Relaxed structures: Hg2Ge2P3As

In Hg2Ge2P3As, one P atom in 12 (site 2 of 2) was replaced by N or Si. All runs used one cell of 32 atoms, in which the atoms and the lattice relaxed.

Hg2Ge2P3As (C2), relaxed in r2SCAN+rVV10:
{"group": "C2", "cell": {"a": 12.353, "b": 5.751, "c": 5.784, "beta": 117.46}, "sites": [["As", "2a", 0, 0.7172, 0], ["Ge", "4c", 0.1262, 0.4854, 0.3795], ["Hg", "4c", 0.1304, 0.9993, 0.8671], ["P", "2b", 0, 0.2705, 0.5], ["P", "4c", 0.249, 0.2356, 0.2816]]}

Hg2Ge2P3As (C2), relaxed in HISS:
{"group": "C2", "cell": {"a": 12.349, "b": 5.723, "c": 5.753, "beta": 117.25}, "sites": [["As", "2a", 0, 0.7143, 0], ["Ge", "4c", 0.1266, 0.4855, 0.3809], ["Hg", "4c", 0.1294, 0.999, 0.8692], ["P", "2b", 0, 0.2703, 0.5], ["P", "4c", 0.2495, 0.2373, 0.2822]]}

N substituting for P (site 2 of 2) in Hg2Ge2P3As (C2), 1 in 12, relaxed in r2SCAN:
32
Lattice="2.6896 5.7247 -5.1585 -2.6509 5.7325 5.1872 12.2403 0.0419 -0.1068" pbc="T T T"
Hg 12.925 5.888 -4.598
P 11.117 4.276 -3.776
N 4.874 7.102 -3.467
Ge 9.344 5.709 -3.272
P 7.379 4.613 -2.665
P 1.45 7.232 -2.537
Ge 5.45 5.893 -2.153
Ge 11.696 2.822 -2.028
Ge 11.821 8.555 -2.039
P 3.939 4.22 -1.452
P 10.036 7.12 -1.512
Hg 7.981 3.029 -0.789
Hg 1.972 5.61 -0.676
Hg 8.143 8.633 -0.709
As 6.081 1.307 -0.072
As 6.137 7.032 -0.083
As 12.24 9.927 -0.061
As 0.071 3.979 0.094
Hg 10.393 5.759 0.62
Hg 3.994 2.605 0.816
Hg 4.234 8.606 0.783
P 8.466 4.267 1.385
P 2.308 7.078 1.42
Ge 6.637 5.653 1.848
Ge 0.774 2.571 1.977
Ge 0.609 8.575 1.993
P 4.767 4.396 2.508
P -1.282 7.338 2.609
Ge 2.934 5.661 3.172
P 7.194 7.159 3.592
P 1.266 4.132 3.688
Hg -0.731 5.549 4.234

N substituting for P (site 2 of 2) in Hg2Ge2P3As (C2), 1 in 12, relaxed in PBEsol (doubtful: this method may have relaxed the cell to another structure than the given one):
32
Lattice="2.669 5.6914 -5.114 -2.6327 5.6843 5.1249 12.2257 0.0391 -0.0674" pbc="T T T"
Hg 12.905 5.773 -4.552
P 11.089 4.216 -3.76
N 4.877 7.039 -3.516
Ge 9.332 5.655 -3.216
P 7.369 4.539 -2.632
P 1.436 7.16 -2.57
Ge 5.458 5.833 -2.146
Ge 11.679 2.787 -2.001
Ge 11.814 8.497 -2.013
P 3.886 4.207 -1.443
P 10.056 7.035 -1.438
Hg 7.966 2.956 -0.781
Hg 1.956 5.623 -0.675
Hg 8.156 8.513 -0.729
As 6.109 7.01 -0.095
As 6.063 1.298 -0.044
As 0.042 9.814 0.033
As 0.073 3.979 0.061
Hg 4.013 2.696 0.742
Hg 10.391 5.683 0.698
Hg 4.189 8.58 0.696
P 8.451 4.216 1.357
P 2.331 7.032 1.399
Ge 6.624 5.605 1.825
Ge 0.768 2.563 1.927
Ge 0.577 8.47 1.967
P 4.769 4.337 2.509
P -1.267 7.203 2.641
Ge 2.924 5.596 3.152
P 1.168 4.161 3.645
P 7.193 7.084 3.583
Hg -0.662 5.763 4.604

N substituting for P (site 2 of 2) in Hg2Ge2P3As (C2), 1 in 12, relaxed in HISS:
32
Lattice="2.6537 5.6612 -5.0972 -2.6203 5.6876 5.1438 12.1879 0.0357 -0.0539" pbc="T T T"
Hg 12.873 5.771 -4.5
P 11.042 4.222 -3.692
N 4.868 7.067 -3.362
Ge 9.286 5.645 -3.183
P 7.337 4.55 -2.593
P 1.425 7.161 -2.521
Ge 5.427 5.831 -2.098
Ge 11.636 2.786 -1.96
Ge 11.754 8.462 -1.971
P 3.875 4.201 -1.427
P 9.984 7.044 -1.443
Hg 7.914 2.956 -0.734
Hg 1.929 5.601 -0.636
Hg 8.084 8.523 -0.647
As 6.033 1.274 -0.029
As 6.102 6.944 -0.037
As 12.202 9.81 -0.005
As 0.083 3.926 0.094
Hg 10.362 5.666 0.656
Hg 3.98 2.631 0.802
Hg 4.232 8.546 0.782
P 8.427 4.221 1.409
P 2.317 7.032 1.442
Ge 6.625 5.604 1.888
Ge 0.788 2.55 1.978
Ge 0.61 8.497 1.996
P 4.766 4.359 2.529
P -1.278 7.275 2.57
Ge 2.943 5.616 3.171
P 7.184 7.092 3.618
P 1.265 4.116 3.661
Hg -0.726 5.509 4.175

Si substituting for P (site 2 of 2) in Hg2Ge2P3As (C2), 1 in 12, relaxed in r2SCAN:
32
Lattice="2.6565 5.7678 -5.168 -2.6839 5.7627 5.1481 12.4575 -0.0297 0.0056" pbc="T T T"
Hg 13.168 5.705 -4.441
P 11.239 4.219 -3.705
Si 5.018 7.116 -3.737
Ge 9.442 5.656 -3.208
P 7.573 4.391 -2.566
P 13.75 7.318 -2.571
Ge 11.898 2.775 -1.96
Ge 5.691 5.661 -1.97
Ge 11.853 8.543 -1.962
P 10.053 7.122 -1.464
P 3.886 4.234 -1.443
Hg 8.237 2.833 -0.685
Hg 1.978 5.756 -0.71
Hg 8.141 8.635 -0.694
As 6.236 1.237 0.002
As 12.435 4.128 -0.004
As 6.207 6.977 0.016
As 0.015 9.915 -0.019
Hg 10.444 5.73 0.646
Hg 4.231 8.647 0.638
Hg 4.196 2.832 0.667
P 2.338 7.122 1.44
P 8.56 4.217 1.456
Ge 0.531 2.794 1.938
Ge 0.549 8.567 1.946
Ge 6.774 5.656 1.974
P 11.098 7.295 2.541
P 4.871 4.414 2.567
Ge 2.979 5.666 3.184
P 1.17 4.253 3.691
P 7.454 7.077 3.729
Hg -0.671 5.835 4.481

Si substituting for P (site 2 of 2) in Hg2Ge2P3As (C2), 1 in 12, relaxed in PBEsol:
32
Lattice="2.6355 5.7247 -5.1265 -2.6629 5.7224 5.1097 12.4525 -0.0293 0.0536" pbc="T T T"
Hg 13.14 5.663 -4.358
P 11.227 4.186 -3.653
Si 5.011 7.059 -3.722
Ge 9.423 5.614 -3.15
P 7.558 4.337 -2.52
P 13.733 7.249 -2.501
Ge 11.886 2.757 -1.895
Ge 5.683 5.625 -1.938
Ge 11.837 8.481 -1.899
P 3.867 4.21 -1.405
P 10.031 7.067 -1.396
Hg 1.974 5.719 -0.701
Hg 8.139 8.572 -0.652
Hg 8.235 2.808 -0.649
As 6.23 1.251 0.027
As 6.203 6.947 0.044
As 0.017 9.872 -0.021
As 12.432 4.124 0.05
Hg 4.209 2.828 0.68
Hg 10.436 5.689 0.689
Hg 4.227 8.579 0.663
P 2.347 7.068 1.426
P 8.568 4.183 1.464
Ge 0.543 2.768 1.927
Ge 0.557 8.511 1.937
Ge 6.78 5.616 1.994
P 4.882 4.361 2.574
P 11.103 7.23 2.567
Ge 2.991 5.623 3.181
P 1.182 4.212 3.696
P 7.46 7.023 3.76
Hg -0.651 5.782 4.426

Si substituting for P (site 2 of 2) in Hg2Ge2P3As (C2), 1 in 12, relaxed in r2SCAN+rVV10:
32
Lattice="2.6504 5.7466 -5.148 -2.6757 5.7363 5.1235 12.4065 -0.0273 -0.0035" pbc="T T T"
Hg 13.114 5.683 -4.427
P 11.193 4.206 -3.699
Si 4.999 7.089 -3.73
Ge 9.403 5.638 -3.203
P 7.546 4.373 -2.559
P 13.694 7.292 -2.57
Ge 11.851 2.77 -1.958
Ge 5.666 5.636 -1.971
Ge 11.806 8.513 -1.959
P 10.012 7.094 -1.462
P 3.875 4.214 -1.435
Hg 8.211 2.819 -0.689
Hg 1.978 5.731 -0.714
Hg 8.11 8.602 -0.702
As 6.213 1.239 -0.004
As 12.387 4.121 -0.013
As 6.181 6.954 0.004
As 0.019 9.883 -0.02
Hg 10.396 5.703 0.636
Hg 4.215 8.609 0.632
Hg 4.179 2.817 0.665
P 8.523 4.198 1.441
P 2.329 7.092 1.426
Ge 0.525 2.778 1.925
Ge 0.548 8.532 1.933
Ge 6.745 5.636 1.955
P 4.851 4.396 2.547
P 11.052 7.27 2.514
Ge 2.966 5.642 3.165
P 1.165 4.23 3.674
P 7.425 7.046 3.706
Hg -0.668 5.806 4.442
